Crystal record: Y2ZnFe3 (R-3m)

This crystal was modelled from Y2IrNi3 (R-3m) by replacing Ir by Zn, then replacing Ni by Fe.

How was it computed?
Our DFT code relaxed the cell in PBEsol, with our DFT code's soft PAW datasets, plane waves to 420 eV, Gaussian smearing of 0.1 eV. A copy was also relaxed with the hybrid HSE06 (our DFT code), the machine-learned potential PET-OMat-S and r2SCAN (our DFT code).

Computing times, on virtual CPUs of a shared AMD EPYC server
Method | k-points | One run
PBEsol (our DFT code) | 8×8×8 | 40 s on 1 CPU
r2SCAN (our DFT code) | 8×8×8 | 52 s on 1 CPU
MS1 (VASP) | 8×8×8 | not given
HSE06 (our DFT code) | 7×7×7 | 63 s on 8 CPUs
HISS (our DFT code) | 7×7×7 | 56 s on 8 CPUs
PET-OMat-S | n/a | under 1 s on 1 CPU
PBEsol+DMFT (w2dynamics) | 10×10×10 | not given
One run is the wall time to compute the 6-atom cell from scratch, at fixed geometry with those k-points, plus any analysis of its bands, orbitals and charges, which differs between methods. DMFT's k-points and times are for primitive cells, which can have fewer atoms, and one run covers its bands and all the iterations of its loop.

HSE06 tends to make a metal's bands too wide and its moments too large, so a GGA is often nearer to measurement. The density of states is a broadened average over interpolated bands, and can be 20% or more from the value at the Fermi level itself. Bulk Y2ZnFe3 was computed with parallel spins. At its relaxed geometry under PBEsol, one antiparallel start ends within 15 meV per magnetic atom, so the true order is left open.

Where are the atoms?
The crystal is trigonal, R-3m (No. 166, hexagonal axes), with a = 5.055 Å, c = 12.769 Å. Its sites are Fe 9d (0, 1/2, 1/2); Y 6c (0, 0, 0.3781); Zn 3a (0, 0, 0).

What does the calculation predict?
Property | Method and value
Formation energy (eV/atom) | PBEsol gives −0.090, PET-OMat-S gives −0.077
Spin moment per atom (μB) | PBEsol gives 0.66, HSE06 gives 1.25, r2SCAN gives 0.92
Volume per atom (Å³) | PBEsol gives 15.70, PET-OMat-S gives 16.37
Bulk modulus (GPa) | PBEsol gives 107, PET-OMat-S gives 75
Density of states at E_F (states/eV per atom) | PBEsol gives 0.98, HSE06 gives 0.52, r2SCAN gives 1.14
Shear modulus (GPa) | PBEsol gives 43, PET-OMat-S gives 34
Debye temperature from elasticity (K) | PBEsol gives 325, PET-OMat-S gives 292
Highest phonon at Γ (cm⁻¹) | PBEsol gives 241, PET-OMat-S gives 228

It has no band gap in PBEsol, and the states at the Fermi level are mainly Fe d and Y d. It has none in HSE06 or HISS either. Dynamical mean-field theory (PBEsol+DMFT in w2dynamics; U = 6.6 eV and J = 0.82 eV on Fe d) describes the paramagnet at 600 K. Such results depend on U and J. The paramagnet is a metal whose quasiparticles are damped, so its mass enhancement is rough. It has a mass enhancement of 2.8 and unscreened d moments of up to 1.2 μB.

What is known of its stability?
At 0 K, PBEsol finds no imaginary vibration at the zone centre, though HSE06 finds it unstable against strain.